Trigonal K3Na3AsP2H3 from first principles

K3Na3AsP2H3 was derived from KNaPH (P3m1) by replacing 33.3% of the P by As in an ordered pattern.

Method
VASP relaxed the cell in PBEsol, with PBE PAW potentials (H, Na_pv, P, K_sv, As), a 520 eV cutoff, Gaussian smearing of 0.02 eV. A copy was also relaxed with the hybrid HSE06 (VASP) and the machine-learned potential PET-MAD-S 1.6.

Computing times, on virtual CPUs of a shared AMD EPYC server
Method | k-points | One run
PBEsol (VASP) | 4×4×4 | not given
r2SCAN (GPAW) | 4×4×4 | 5.7 min on 4 CPUs
mTASK (VASP) | 4×4×4 | not given
DD-RSH-CAM (VASP) | 2×2×2 | not given
HSE06 (VASP) | 3×3×3 | not given
PET-MAD-S 1.6 | n/a | under 1 s on 1 CPU
One run is the wall time to compute the 12-atom cell from scratch, at fixed geometry with those k-points, plus any analysis of its bands, orbitals and charges, which differs between methods. One run of DD-RSH-CAM (VASP) leaves out the run for its permittivity. Semilocal runs correct the energies, forces and stresses of HSE06 (VASP) for a coarse k-mesh, and a single run's time leaves them out.

The formation energy's elemental references include orthorhombic P. The HSE06 k-mesh is coarse, which can put its gap about 0.05 eV off.

Structure
data_K3Na3AsP2H3
_symmetry_space_group_name_H-M 'R3'
_symmetry_Int_Tables_number 146
_cell_length_a 8.651
_cell_length_b 8.651
_cell_length_c 12.706
_cell_angle_alpha 90
_cell_angle_beta 90
_cell_angle_gamma 120
loop_
_atom_site_label
_atom_site_fract_x
_atom_site_fract_y
_atom_site_fract_z
H1 0 0 0.0501
H2 0 0 0.3893
H3 0 0 0.7201
Na1 0.0002 0.6608 0.1718
As1 0 0 0.1734
P1 0 0 0.5042
P2 0 0 0.835
K1 0.3335 0.0016 0.0021

Properties
Property | PBEsol | HSE06 | PET-MAD-S 1.6
Band gap (eV) | 0.97 | 1.68 | n/a
Formation energy (eV/atom) | −0.321 | −0.365 | −0.420
Volume per atom (Å³) | 22.87 | 23.83 | 23.14
Bulk modulus (GPa) | 18 | n/a | 20
Harmonic-mean electron mass (m_e) | 0.241 | 0.268 | n/a

In PBEsol the gap is indirect; the valence edge is mainly P p and As p; the conduction edge is mainly P s and Na s. mTASK in the program VASP disagrees on the band gap, giving 3.95 eV. The hybrid DD-RSH-CAM in the program VASP disagrees on the band gap, giving 2.17 eV.

Stability
At 0 K, PBEsol finds no imaginary vibration at the zone centre.